Crystal record: SiPtO4 (P2/m)

SiPtO4 was derived from SnPtO4 (P2/m) by replacing Sn by Si.

How was it computed?
We optimised the atoms and lattice with plane-wave PBEsol in Quantum ESPRESSO, keeping the symmetry. We then ran the hybrid HSE06 (VASP) on the result. For comparison we relaxed it with r2SCAN-L (VASP).

Computing times, on virtual CPUs of a shared Intel Xeon server
Method | k-points | One run
PBEsol (Quantum ESPRESSO) | 8×11×8 | 2 min on 4 CPUs
r2SCAN (GPAW) | 8×11×8 | not given
r2SCAN-L (VASP) | 8×11×8 | not given
HSE06 (VASP) | 8×10×8 | not given
One run is the wall time to compute the 6-atom cell from scratch, at fixed geometry with those k-points, plus any analysis of its bands, orbitals and charges, which differs between methods. HSE06 (VASP) takes its exact exchange from every second k-point along each axis.

Spin-orbit coupling is left out of the properties listed below, though the crystal holds Pt. r2SCAN-L is an orbital-free form of r2SCAN, which takes the density's Laplacian in place of the kinetic energy density. r2SCAN-L typically makes a semiconductor's gap 0.8 eV too narrow.

Where are the atoms?
{"space_group": "P2/m (No. 10)", "abc_angstrom": [4.35, 2.912, 4.423], "angles": [90, 90.27, 90], "sites": [["O", "2m", 0.3123, 0, 0.6697], ["O", "2n", 0.2268, 0.5, 0.2035], ["Si", "1h", 0.5, 0.5, 0.5], ["Pt", "1a", 0, 0, 0]]}

Si has 6 O at 1.77 to 1.83 Å; Pt has 6 O at 1.97 to 2.00 Å.

What does the calculation predict?
Property | Method and value
Band gap (eV) | PBEsol gives 0.31, HSE06 gives 1.89, r2SCAN-L gives 0.35
Formation energy (eV/atom) | PBEsol gives −1.587
Volume per atom (Å³) | PBEsol gives 9.34, r2SCAN-L gives 9.47
Bulk modulus (GPa) | PBEsol gives 271
Harmonic-mean electron mass (m_e) | PBEsol gives 1.037, r2SCAN-L gives 0.721
Harmonic-mean hole mass (m_e) | PBEsol gives 1.10, r2SCAN-L gives 1.30
Shear modulus (GPa) | PBEsol gives 122
Debye temperature from elasticity (K) | PBEsol gives 599

In PBEsol the gap is indirect; the valence edge is mainly O p and Pt d; the conduction edge is mainly Pt d and O p.

What is known of its stability?
At 0 K, PBEsol finds no imaginary vibration at the zone centre. r2SCAN in the program GPAW and the machine-learned potential MACE-MPA-0 relax the crystal into a higher symmetry, or very nearly so.